Relaxed structures: In2Al4N3As3

Shear strain was applied to In2Al4N3As3 between [0001] and [1-100]. The strain is the decrease of the right angle between them, in hundredths of a radian. Indices refer to the conventional cell of the ordered crystal (P3m1). Only the atoms relaxed in the strained cells.

In2Al4N3As3 (P3m1), +1.5% shear strain between [0001] and [1-100], relaxed in r2SCAN (VASP):
{"group": "Cm", "cell": {"a": 6.352, "b": 3.667, "c": 18.311, "beta": 90.86}, "sites": [["Al", "2a", 0.3317, 0, 0.6754], ["Al", "2a", 0.335, 0, 0.9908], ["Al", "2a", 0.3355, 0, 0.3248], ["Al", "2a", 0.499, 0.5, 0.8644], ["As", "2a", 0.0001, 0, 0.2708], ["As", "2a", 0.3275, 0, 0.4577], ["As", "2a", 0.3303, 0, 0.8085], ["In", "2a", 0.006, 0, 0.1263], ["In", "2a", 0.4968, 0.5, 0.5316], ["N", "2a", 0.0017, 0, 0.9669], ["N", "2a", 0.338, 0, 0.0922], ["N", "2a", 0.4984, 0.5, 0.6505]]}

In2Al4N3As3 (P3m1), +1.5% shear strain between [0001] and [1-100], relaxed in PBEsol (VASP):
{"group": "Cm", "cell": {"a": 6.323, "b": 3.651, "c": 18.397, "beta": 90.86}, "sites": [["Al", "2a", 0.3328, 0, 0.6748], ["Al", "2a", 0.336, 0, 0.9906], ["Al", "2a", 0.3413, 0, 0.3248], ["Al", "2a", 0.4989, 0.5, 0.8652], ["As", "2a", 0.0055, 0, 0.2694], ["As", "2a", 0.3192, 0, 0.4576], ["As", "2a", 0.33, 0, 0.808], ["In", "2a", 0.0072, 0, 0.1255], ["In", "2a", 0.4886, 0.5, 0.5333], ["N", "2a", 0.0023, 0, 0.9677], ["N", "2a", 0.3391, 0, 0.0922], ["N", "2a", 0.4991, 0.5, 0.651]]}

In2Al4N3As3 (P3m1), +3% shear strain between [0001] and [1-100], relaxed in r2SCAN (VASP):
{"group": "Cm", "cell": {"a": 6.353, "b": 3.667, "c": 18.313, "beta": 91.72}, "sites": [["Al", "2a", 0.3303, 0, 0.6754], ["Al", "2a", 0.3369, 0, 0.9909], ["Al", "2a", 0.3374, 0, 0.3248], ["Al", "2a", 0.4982, 0.5, 0.8644], ["As", "2a", 0, 0, 0.2708], ["As", "2a", 0.3214, 0, 0.4576], ["As", "2a", 0.3275, 0, 0.8085], ["In", "2a", 0.0121, 0, 0.1263], ["In", "2a", 0.4931, 0.5, 0.5316], ["N", "2a", 0.0035, 0, 0.967], ["N", "2a", 0.3427, 0, 0.0923], ["N", "2a", 0.497, 0.5, 0.6505]]}

In2Al4N3As3 (P3m1), +3% shear strain between [0001] and [1-100], relaxed in PBEsol (VASP):
{"group": "Cm", "cell": {"a": 6.324, "b": 3.651, "c": 18.398, "beta": 91.72}, "sites": [["Al", "2a", 0.3314, 0, 0.6747], ["Al", "2a", 0.3382, 0, 0.9906], ["Al", "2a", 0.3449, 0, 0.325], ["Al", "2a", 0.4976, 0.5, 0.8652], ["As", "2a", 0.0069, 0, 0.2695], ["As", "2a", 0.3113, 0, 0.4573], ["As", "2a", 0.3266, 0, 0.8079], ["In", "2a", 0.0138, 0, 0.1256], ["In", "2a", 0.4833, 0.5, 0.5332], ["N", "2a", 0.0041, 0, 0.9677], ["N", "2a", 0.3443, 0, 0.0923], ["N", "2a", 0.4974, 0.5, 0.6509]]}

In2Al4N3As3 (P3m1), +4.5% shear strain between [0001] and [1-100], relaxed in r2SCAN (VASP):
{"group": "Cm", "cell": {"a": 6.353, "b": 3.667, "c": 18.315, "beta": 92.58}, "sites": [["Al", "2a", 0.3284, 0, 0.6754], ["Al", "2a", 0.3382, 0, 0.3248], ["Al", "2a", 0.3391, 0, 0.9909], ["Al", "2a", 0.4974, 0.5, 0.8644], ["As", "2a", 0.3163, 0, 0.4574], ["As", "2a", 0.3248, 0, 0.8085], ["As", "2a", 0.4987, 0.5, 0.2707], ["In", "2a", 0.0186, 0, 0.1264], ["In", "2a", 0.4905, 0.5, 0.5316], ["N", "2a", 0.0055, 0, 0.967], ["N", "2a", 0.3477, 0, 0.0924], ["N", "2a", 0.4948, 0.5, 0.6505]]}

In2Al4N3As3 (P3m1), +4.5% shear strain between [0001] and [1-100], relaxed in PBEsol (VASP):
{"group": "Cm", "cell": {"a": 6.325, "b": 3.651, "c": 18.401, "beta": 92.58}, "sites": [["Al", "2a", 0.3301, 0, 0.6747], ["Al", "2a", 0.3405, 0, 0.9907], ["Al", "2a", 0.3481, 0, 0.3252], ["Al", "2a", 0.4965, 0.5, 0.8652], ["As", "2a", 0.0078, 0, 0.2695], ["As", "2a", 0.3037, 0, 0.4569], ["As", "2a", 0.3234, 0, 0.8079], ["In", "2a", 0.0204, 0, 0.1257], ["In", "2a", 0.4782, 0.5, 0.5331], ["N", "2a", 0.006, 0, 0.9678], ["N", "2a", 0.3495, 0, 0.0924], ["N", "2a", 0.4956, 0.5, 0.6509]]}
